Relaxed structures: PdNi

Films of PdNi with (001) faces were cut to different thicknesses. Each has the bulk's composition, and bare surfaces. Indices refer to the conventional cell of the ordered crystal (Pmmn). On the cubic axes of the simpler crystal in which Ni and Pd aren't told apart, (001) is of the type {110}. The in-plane lattice was held at the bulk's, and all atoms relaxed.

The (001) surface of PdNi (Pmmn), 5.4 Å film, spin-polarized, relaxed in PBE (VASP):
4
Lattice="2.6997 0 0 0 3.6412 0 0 0 16.8717" pbc="T T F"
Pd 0 0 6.521
Ni 1.35 1.821 7.835
Ni 0 0 9.036
Pd 1.35 1.821 10.351

The (001) surface of PdNi (Pmmn), 10.8 Å film, spin-polarized, relaxed in PBE (VASP):
8
Lattice="2.6997 0 0 0 3.6412 0 0 0 22.2824" pbc="T T F"
Pd 0 0 6.531
Ni 1.35 1.821 7.822
Ni 0 0 9.035
Pd 1.35 1.821 10.385
Pd 0 0 11.897
Ni 1.35 1.821 13.247
Ni 0 0 14.461
Pd 1.35 1.821 15.751

The (001) surface of PdNi (Pmmn), 16.2 Å film, spin-polarized, relaxed in PBE (VASP):
12
Lattice="2.6997 0 0 0 3.6412 0 0 0 27.6932" pbc="T T F"
Pd 0 0 6.533
Ni 1.35 1.821 7.821
Ni 0 0 9.041
Pd 1.35 1.821 10.382
Pd 0 0 11.909
Ni 1.35 1.821 13.233
Ni 0 0 14.46
Pd 1.35 1.821 15.784
Pd 0 0 17.311
Ni 1.35 1.821 18.652
Ni 0 0 19.872
Pd 1.35 1.821 21.16

The (001) surface of PdNi (Pmmn), 21.6 Å film, spin-polarized, relaxed in PBE (VASP):
16
Lattice="2.6997 0 0 0 3.6412 0 0 0 33.104" pbc="T T F"
Pd 0 0 6.535
Ni 1.35 1.821 7.825
Ni 0 0 9.042
Pd 1.35 1.821 10.386
Pd 0 0 11.91
Ni 1.35 1.821 13.234
Ni 0 0 14.464
Pd 1.35 1.821 15.782
Pd 0 0 17.322
Ni 1.35 1.821 18.64
Ni 0 0 19.87
Pd 1.35 1.821 21.194
Pd 0 0 22.718
Ni 1.35 1.821 24.062
Ni 0 0 25.279
Pd 1.35 1.821 26.569
